Relaxed structures: Pt2Si

In Pt2Si, one Pt atom in 18 (4-fold site) was replaced by Sc or Re. All runs used one cell of 27 atoms, in which the atoms and the lattice relaxed.

Sc substituting for Pt (4-fold site) in Pt2Si (P31m), 1 in 18, relaxed in PBEsol (our DFT code):
27
Lattice="6.6172 0 3.4279 -3.3016 5.7991 3.412 -3.3016 -5.7991 3.412" pbc="T T T"
Si 0.204 0 0.312
Pt 2.474 0 3.141
Si -0.026 0 3.273
Pt -1.314 -2.067 3.351
Pt -1.314 2.067 3.351
Pt 4.64 0 4.907
Pt 1.003 -1.557 5.021
Pt 1.003 1.557 5.021
Pt -2.388 -3.949 5.104
Si -0.031 -3.689 5.067
Si 3.337 -2.028 5.125
Si 3.337 2.028 5.125
Si -0.031 3.689 5.067
Pt -2.388 3.949 5.104
Si -3.348 -1.806 5.153
Pt -1.82 0 5.179
Si -3.348 1.806 5.153
Si 0.168 0 6.746
Pt 1.927 -3.524 6.828
Pt 2.573 0 6.836
Pt 1.927 3.524 6.828
Pt -1.276 -2.071 6.915
Pt -1.276 2.071 6.915
Pt -3.942 0 7.049
Pt 0.894 -1.515 8.673
Sc -1.681 0 8.738
Pt 0.894 1.515 8.673

Sc substituting for Pt (4-fold site) in Pt2Si (P31m), 1 in 18, relaxed in r2SCAN (our DFT code):
27
Lattice="6.5494 0 3.4988 -3.2765 5.8171 3.4993 -3.2765 -5.8171 3.4993" pbc="T T T"
Si 0.216 0 0.292
Pt 2.444 0 3.216
Si -0.023 0 3.366
Pt -1.326 -2.076 3.45
Pt -1.326 2.076 3.45
Pt 4.631 0 5.046
Pt -2.394 -3.975 5.231
Si -0.048 -3.68 5.167
Si 3.323 -2.037 5.247
Pt 1.003 -1.554 5.153
Pt 1.003 1.554 5.153
Si 3.323 2.037 5.247
Si -0.048 3.68 5.167
Pt -2.394 3.975 5.231
Si -3.294 -1.803 5.283
Pt -1.757 0 5.3
Si -3.294 1.803 5.283
Si 0.179 0 6.917
Pt 1.818 -3.589 6.954
Pt 2.558 0 7.012
Pt 1.818 3.589 6.954
Pt -1.321 -2.056 7.093
Pt -1.321 2.056 7.093
Pt -3.904 0 7.229
Pt 0.881 -1.525 8.878
Sc -1.677 0 8.926
Pt 0.881 1.525 8.878

Re substituting for Pt (4-fold site) in Pt2Si (P31m), 1 in 18, relaxed in PBEsol (our DFT code):
27
Lattice="6.3233 0 3.6039 -3.1634 5.6918 3.6062 -3.1634 -5.6918 3.6062" pbc="T T T"
Pt -1.198 -2.191 3.612
Si 0.074 0 3.609
Pt 2.52 0 3.578
Si 6.288 0 3.629
Pt -1.198 2.191 3.612
Si 0.08 -3.793 5.325
Si 0.08 3.793 5.325
Pt -2.261 -4.128 5.394
Si -3.155 -1.927 5.387
Pt 0.901 -1.545 5.387
Pt -1.766 0 5.369
Pt 0.901 1.545 5.387
Si -3.155 1.927 5.387
Pt -2.261 4.128 5.394
Si 3.197 -1.896 5.526
Pt 4.639 0 5.474
Si 3.197 1.896 5.526
Pt -1.296 -2.157 7.159
Pt -3.903 0 7.215
Si -0.034 0 7.17
Pt 2.382 0 7.218
Pt -1.296 2.157 7.159
Pt 1.76 -3.554 7.253
Pt 1.76 3.554 7.253
Pt 0.823 -1.578 9.045
Re -1.626 0 8.997
Pt 0.823 1.578 9.045

Re substituting for Pt (4-fold site) in Pt2Si (P31m), 1 in 18, relaxed in r2SCAN (our DFT code):
27
Lattice="6.2829 0 3.6597 -3.1423 5.733 3.6605 -3.1423 -5.733 3.6605" pbc="T T T"
Pt 2.497 0 3.637
Pt -1.21 -2.187 3.672
Si 0.079 0 3.673
Si 6.252 0 3.671
Pt -1.21 2.187 3.672
Si 0.094 -3.815 5.426
Si -3.113 -1.949 5.443
Pt -1.747 0 5.44
Si -3.113 1.949 5.443
Si 0.094 3.815 5.426
Pt -2.233 -4.155 5.48
Pt 0.908 -1.565 5.475
Pt 0.908 1.565 5.475
Pt -2.233 4.155 5.48
Si 3.203 -1.908 5.61
Pt 4.636 0 5.557
Si 3.203 1.908 5.61
Pt -1.351 -2.133 7.265
Pt -3.886 0 7.333
Si -0.045 0 7.287
Pt 2.357 0 7.319
Pt -1.351 2.133 7.265
Pt 1.727 -3.602 7.362
Pt 1.727 3.602 7.362
Re -1.609 0 9.142
Pt 0.836 -1.6 9.176
Pt 0.836 1.6 9.176

Re substituting for Pt (4-fold site) in Pt2Si (P31m), 1 in 18, relaxed in MS-PBEl (VASP):
27
Lattice="6.3551 0 3.5808 -3.1808 5.6753 3.5857 -3.1808 -5.6753 3.5857" pbc="T T T"
Si -0.028 0 0.036
Pt -1.208 -2.178 3.584
Si 0.056 0 3.579
Pt 2.513 0 3.553
Pt -1.208 2.178 3.584
Si 0.071 -3.782 5.3
Si 0.071 3.782 5.3
Pt -2.275 -4.106 5.363
Si -3.182 -1.912 5.377
Pt 0.895 -1.541 5.354
Pt -1.778 0 5.351
Pt 4.642 0 5.422
Pt 0.895 1.541 5.354
Si -3.182 1.912 5.377
Pt -2.275 4.106 5.363
Si 3.197 -1.89 5.464
Si 3.197 1.89 5.464
Pt -1.275 -2.163 7.126
Si -0.025 0 7.127
Pt -1.275 2.163 7.126
Pt 1.804 -3.527 7.211
Pt -3.926 0 7.174
Pt 2.399 0 7.174
Pt 1.804 3.527 7.211
Pt 0.821 -1.569 8.991
Re -1.64 0 8.95
Pt 0.821 1.569 8.991
